Relaxed structures: Cs2MoF5

In Cs2MoF5, every Mo atom was replaced by Cr or W. Each began in the structure of Cs2MoF5, and the atoms and the lattice relaxed within its symmetry.

Cs2MoF5 (P4/mmm), spin-polarized, relaxed in PBEsol (VASP):
{"group": "P4/mmm", "cell": {"a": 6.579, "c": 4.104}, "sites": [["Cs", "2e", 0, 0.5, 0.5], ["F", "1b", 0, 0, 0.5], ["F", "4j", 0.2189, 0.2189, 0], ["Mo", "1a", 0, 0, 0]]}

Cs2CrF5 (P4/mmm), spin-polarized, relaxed in PBEsol (VASP):
{"group": "P4/mmm", "cell": {"a": 6.536, "c": 3.916}, "sites": [["Cr", "1a", 0, 0, 0], ["Cs", "2e", 0, 0.5, 0.5], ["F", "1b", 0, 0, 0.5], ["F", "4j", 0.2055, 0.2055, 0]]}

Cs2WF5 (P4/mmm), relaxed in PBEsol (VASP) (doubtful: a missing or small moment may come from starting with too little spin, or none):
{"group": "P4/mmm", "cell": {"a": 6.568, "c": 4.051}, "sites": [["Cs", "2e", 0, 0.5, 0.5], ["F", "1b", 0, 0, 0.5], ["F", "4j", 0.2202, 0.2202, 0], ["W", "1a", 0, 0, 0]]}

Cs2CrF5 (P4/mmm), held on the lattice of Cs2MoF5, spin-polarized, relaxed in r2SCAN (VASP):
{"group": "P4/mmm", "cell": {"a": 6.639, "c": 4.151}, "sites": [["Cr", "1a", 0, 0, 0], ["Cs", "2e", 0, 0.5, 0.5], ["F", "1b", 0, 0, 0.5], ["F", "4j", 0.2024, 0.2024, 0]]}

Cs2CrF5 (P4/mmm), held on the lattice of Cs2MoF5, spin-polarized, relaxed in PBEsol (VASP):
{"group": "P4/mmm", "cell": {"a": 6.579, "c": 4.104}, "sites": [["Cr", "1a", 0, 0, 0], ["Cs", "2e", 0, 0.5, 0.5], ["F", "1b", 0, 0, 0.5], ["F", "4j", 0.2038, 0.2038, 0]]}
